Relaxed structures: ScAgCr2O8

In ScAgCr2O8, a fraction x of the Cr atoms was replaced by W. Every composition used one cell of 24 atoms with 4 of these sites, and the atoms and the lattice relaxed.

ScAgCr2O8 (I-4m2), relaxed in PBEsol (VASP):
{"group": "I-4m2", "cell": {"a": 6.939, "c": 6.064}, "sites": [["Ag", "2a", 0, 0, 0], ["Cr", "2b", 0, 0, 0.5], ["Cr", "2d", 0, 0.5, 0.75], ["O", "8i", 0, 0.1983, 0.3487], ["O", "8i", 0, 0.3189, 0.9287], ["Sc", "2c", 0, 0.5, 0.25]]}

ScAgCr2O8 (I-4m2), relaxed in r2SCAN (VASP):
{"group": "I-4m2", "cell": {"a": 6.978, "c": 6.12}, "sites": [["Ag", "2a", 0, 0, 0], ["Cr", "2b", 0, 0, 0.5], ["Cr", "2d", 0, 0.5, 0.75], ["O", "8i", 0, 0.1976, 0.3481], ["O", "8i", 0, 0.3193, 0.9283], ["Sc", "2c", 0, 0.5, 0.25]]}

Sc2Ag2Cr3WO16 (P-4m2), relaxed in PBEsol (VASP):
{"group": "P-4m2", "cell": {"a": 7.016, "c": 6.111}, "sites": [["Ag", "1a", 0, 0, 0], ["Ag", "1c", 0.5, 0.5, 0.5], ["Cr", "1b", 0.5, 0.5, 0], ["Cr", "2g", 0, 0.5, 0.7397], ["O", "4j", 0, 0.2133, 0.3392], ["O", "4j", 0, 0.3202, 0.9175], ["O", "4k", 0.1817, 0.5, 0.5685], ["O", "4k", 0.3033, 0.5, 0.1493], ["Sc", "2g", 0, 0.5, 0.2297], ["W", "1d", 0, 0, 0.5]]}

Sc2Ag2Cr3WO16 (P-4m2), relaxed in r2SCAN (VASP):
{"group": "P-4m2", "cell": {"a": 7.043, "c": 6.179}, "sites": [["Ag", "1a", 0, 0, 0], ["Ag", "1c", 0.5, 0.5, 0.5], ["Cr", "1b", 0.5, 0.5, 0], ["Cr", "2g", 0, 0.5, 0.741], ["O", "4j", 0, 0.2115, 0.3397], ["O", "4j", 0, 0.3202, 0.918], ["O", "4k", 0.1815, 0.5, 0.5698], ["O", "4k", 0.3038, 0.5, 0.15], ["Sc", "2g", 0, 0.5, 0.2315], ["W", "1d", 0, 0, 0.5]]}

ScAgCrWO8 (I-4m2), relaxed in HSE06 (VASP):
{"group": "I-4m2", "cell": {"a": 7.171, "c": 6.232}, "sites": [["Ag", "2a", 0, 0, 0], ["Cr", "2b", 0, 0, 0.5], ["O", "8i", 0, 0.192, 0.357], ["O", "8i", 0, 0.3187, 0.9447], ["Sc", "2c", 0, 0.5, 0.25], ["W", "2d", 0, 0.5, 0.75]]}

ScAgCrWO8 (I-4m2), relaxed in PBEsol (VASP):
{"group": "I-4m2", "cell": {"a": 7.061, "c": 6.236}, "sites": [["Ag", "2a", 0, 0, 0], ["Cr", "2b", 0, 0, 0.5], ["O", "8i", 0, 0.1964, 0.3539], ["O", "8i", 0, 0.3136, 0.9453], ["Sc", "2c", 0, 0.5, 0.25], ["W", "2d", 0, 0.5, 0.75]]}

ScAgCrWO8 (I-4m2), relaxed in r2SCAN (VASP):
{"group": "I-4m2", "cell": {"a": 7.107, "c": 6.277}, "sites": [["Ag", "2a", 0, 0, 0], ["Cr", "2b", 0, 0, 0.5], ["O", "8i", 0, 0.1956, 0.3531], ["O", "8i", 0, 0.3151, 0.9436], ["Sc", "2c", 0, 0.5, 0.25], ["W", "2d", 0, 0.5, 0.75]]}

Sc2Ag2CrW3O16 (P-4m2), unstable to distortion according to a learned potential, relaxed in PBEsol (VASP):
{"group": "P-4m2", "cell": {"a": 7.146, "c": 6.227}, "sites": [["Ag", "2g", 0, 0.5, 0.2289], ["Cr", "1a", 0, 0, 0], ["O", "4j", 0, 0.1782, 0.1706], ["O", "4j", 0, 0.2906, 0.5863], ["O", "4k", 0.2149, 0.5, 0.8941], ["O", "4k", 0.3099, 0.5, 0.3128], ["Sc", "1b", 0.5, 0.5, 0], ["Sc", "1d", 0, 0, 0.5], ["W", "1c", 0.5, 0.5, 0.5], ["W", "2g", 0, 0.5, 0.7443]]}

Sc2Ag2CrW3O16 (P-4m2), unstable to distortion according to a learned potential, relaxed in r2SCAN (VASP):
{"group": "P-4m2", "cell": {"a": 7.166, "c": 6.295}, "sites": [["Ag", "2g", 0, 0.5, 0.2324], ["Cr", "1a", 0, 0, 0], ["O", "4j", 0, 0.1783, 0.1703], ["O", "4j", 0, 0.2919, 0.5875], ["O", "4k", 0.2125, 0.5, 0.8953], ["O", "4k", 0.3114, 0.5, 0.3144], ["Sc", "1b", 0.5, 0.5, 0], ["Sc", "1d", 0, 0, 0.5], ["W", "1c", 0.5, 0.5, 0.5], ["W", "2g", 0, 0.5, 0.7447]]}

ScAgW2O8 (I-4m2), relaxed in HSE06 (VASP):
{"group": "I-4m2", "cell": {"a": 7.257, "c": 6.36}, "sites": [["Ag", "2a", 0, 0, 0], ["O", "8i", 0, 0.2083, 0.3507], ["O", "8i", 0, 0.3164, 0.9348], ["Sc", "2c", 0, 0.5, 0.25], ["W", "2b", 0, 0, 0.5], ["W", "2d", 0, 0.5, 0.75]]}

ScAgW2O8 (I-4m2), relaxed in PBEsol (VASP):
{"group": "I-4m2", "cell": {"a": 7.207, "c": 6.298}, "sites": [["Ag", "2a", 0, 0, 0], ["O", "8i", 0, 0.2119, 0.3499], ["O", "8i", 0, 0.3128, 0.9372], ["Sc", "2c", 0, 0.5, 0.25], ["W", "2b", 0, 0, 0.5], ["W", "2d", 0, 0.5, 0.75]]}

ScAgW2O8 (I-4m2), relaxed in r2SCAN (VASP):
{"group": "I-4m2", "cell": {"a": 7.235, "c": 6.356}, "sites": [["Ag", "2a", 0, 0, 0], ["O", "8i", 0, 0.2099, 0.3496], ["O", "8i", 0, 0.3143, 0.9357], ["Sc", "2c", 0, 0.5, 0.25], ["W", "2b", 0, 0, 0.5], ["W", "2d", 0, 0.5, 0.75]]}
